Relaxed structures: Hg5S4Te

In Hg5S4Te, every Hg atom was replaced by Mg, Zn, Cd or Pb. Each began in the structure of Hg5S4Te, and the atoms and the lattice relaxed within its symmetry.

Mg5S4Te (I-4m2), relaxed in PBEsol (VASP):
{"group": "I-4m2", "cell": {"a": 4.134, "c": 28.563}, "sites": [["Mg", "2b", 0, 0, 0.5], ["Mg", "4e", 0, 0, 0.0933], ["Mg", "4e", 0, 0, 0.3123], ["S", "4f", 0, 0.5, 0.1402], ["S", "4f", 0, 0.5, 0.5467], ["Te", "2d", 0, 0.5, 0.75]]}

Cd5S4Te (I-4m2), relaxed in PBEsol (VASP):
{"group": "I-4m2", "cell": {"a": 4.234, "c": 29.577}, "sites": [["Cd", "2b", 0, 0, 0.5], ["Cd", "4e", 0, 0, 0.0946], ["Cd", "4e", 0, 0, 0.3102], ["S", "4f", 0, 0.5, 0.1421], ["S", "4f", 0, 0.5, 0.5473], ["Te", "2d", 0, 0.5, 0.75]]}

Cd5S4Te (I-4m2), held on the lattice of Hg5S4Te, relaxed in PBEsol (VASP):
{"group": "I-4m2", "cell": {"a": 4.268, "c": 29.865}, "sites": [["Cd", "2b", 0, 0, 0.5], ["Cd", "4e", 0, 0, 0.0946], ["Cd", "4e", 0, 0, 0.3101], ["S", "4f", 0, 0.5, 0.1421], ["S", "4f", 0, 0.5, 0.5473], ["Te", "2d", 0, 0.5, 0.75]]}
